Relaxed structures: Al4C3

In strained Al4C3, one C atom in 12 (5-fold site) was replaced by N, P or As. All runs used one cell of 28 atoms, in which the atoms and the lattice normal to the strained plane relaxed.

Al4C3 (R-3m), under +1.5% of biaxial strain in the (0001) plane, relaxed in PBEsol (GPAW):
{"group": "R-3m", "cell": {"a": 3.389, "c": 24.926}, "sites": [["Al", "6c", 0, 0, 0.1299], ["Al", "6c", 0, 0, 0.2935], ["C", "3a", 0, 0, 0], ["C", "6c", 0, 0, 0.2164]]}

Al4C3 (R-3m), under +1.5% of biaxial strain in the (0001) plane, relaxed in r2SCAN+rVV10 (VASP):
{"group": "R-3m", "cell": {"a": 3.389, "c": 24.787}, "sites": [["Al", "6c", 0, 0, 0.1302], ["Al", "6c", 0, 0, 0.2935], ["C", "3a", 0, 0, 0], ["C", "6c", 0, 0, 0.2164]]}

N substituting for C (5-fold site) in Al4C3 (R-3m), under +1.5% of biaxial strain in the (0001) plane, 1 in 12, relaxed in PBEsol (GPAW):
{"group": "R3m", "cell": {"a": 6.778, "c": 24.678}, "sites": [["Al", "3a", 0, 0, 0.204], ["Al", "3a", 0, 0, 0.3789], ["Al", "3a", 0, 0, 0.6293], ["Al", "3a", 0, 0, 0.7954], ["Al", "9b", 0.0013, 0.5006, 0.2047], ["Al", "9b", 0.002, 0.501, 0.3704], ["Al", "9b", 0.0048, 0.5024, 0.7945], ["Al", "9b", 0.1677, 0.3353, 0.9634], ["C", "3a", 0, 0, 0.498], ["C", "3a", 0, 0, 0.7172], ["C", "9b", 0.0006, 0.5003, 0.2831], ["C", "9b", 0.1671, 0.3342, 0.0489], ["C", "9b", 0.1682, 0.3365, 0.8337], ["N", "3a", 0, 0, 0.2808]]}

P substituting for C (5-fold site) in Al4C3 (R-3m), under +1.5% of biaxial strain in the (0001) plane, 1 in 12, relaxed in PBEsol (GPAW):
{"group": "R3m", "cell": {"a": 6.778, "c": 25.45}, "sites": [["Al", "3a", 0, 0, 0.1906], ["Al", "3a", 0, 0, 0.3745], ["Al", "3a", 0, 0, 0.6314], ["Al", "3a", 0, 0, 0.7941], ["Al", "9b", 0.0045, 0.5022, 0.3749], ["Al", "9b", 0.0334, 0.5167, 0.6341], ["Al", "9b", 0.1697, 0.3393, 0.539], ["Al", "9b", 0.1723, 0.3445, 0.1272], ["C", "3a", 0, 0, 0.4995], ["C", "3a", 0, 0, 0.7171], ["C", "9b", 0.0009, 0.5004, 0.7172], ["C", "9b", 0.0033, 0.5017, 0.283], ["C", "9b", 0.0049, 0.5024, 0.4965], ["P", "3a", 0, 0, 0.2771]]}

As substituting for C (5-fold site) in Al4C3 (R-3m), under +1.5% of biaxial strain in the (0001) plane, 1 in 12, relaxed in PBEsol (GPAW):
{"group": "R3m", "cell": {"a": 6.778, "c": 25.611}, "sites": [["Al", "3a", 0, 0, 0.1876], ["Al", "3a", 0, 0, 0.3743], ["Al", "3a", 0, 0, 0.6318], ["Al", "3a", 0, 0, 0.7938], ["Al", "9b", 0.0048, 0.5024, 0.3759], ["Al", "9b", 0.0385, 0.5192, 0.635], ["Al", "9b", 0.1708, 0.3416, 0.5393], ["Al", "9b", 0.1739, 0.3479, 0.1271], ["As", "3a", 0, 0, 0.2754], ["C", "3a", 0, 0, 0.4997], ["C", "3a", 0, 0, 0.7171], ["C", "9b", 0.0008, 0.5004, 0.7174], ["C", "9b", 0.0035, 0.5018, 0.283], ["C", "9b", 0.0061, 0.5031, 0.4956]]}

As substituting for C (5-fold site) in Al4C3 (R-3m), under +1.5% of biaxial strain in the (0001) plane, 1 in 12, relaxed in r2SCAN+rVV10 (VASP):
{"group": "R3m", "cell": {"a": 6.778, "c": 25.439}, "sites": [["Al", "3a", 0, 0, 0.1877], ["Al", "3a", 0, 0, 0.3745], ["Al", "3a", 0, 0, 0.6319], ["Al", "3a", 0, 0, 0.794], ["Al", "9b", 0.0051, 0.5026, 0.3751], ["Al", "9b", 0.0375, 0.5188, 0.6351], ["Al", "9b", 0.171, 0.3419, 0.5393], ["Al", "9b", 0.1731, 0.3463, 0.1271], ["As", "3a", 0, 0, 0.2757], ["C", "3a", 0, 0, 0.4994], ["C", "3a", 0, 0, 0.7171], ["C", "9b", 0.0009, 0.5004, 0.7174], ["C", "9b", 0.0028, 0.5014, 0.2833], ["C", "9b", 0.0064, 0.5032, 0.4959]]}
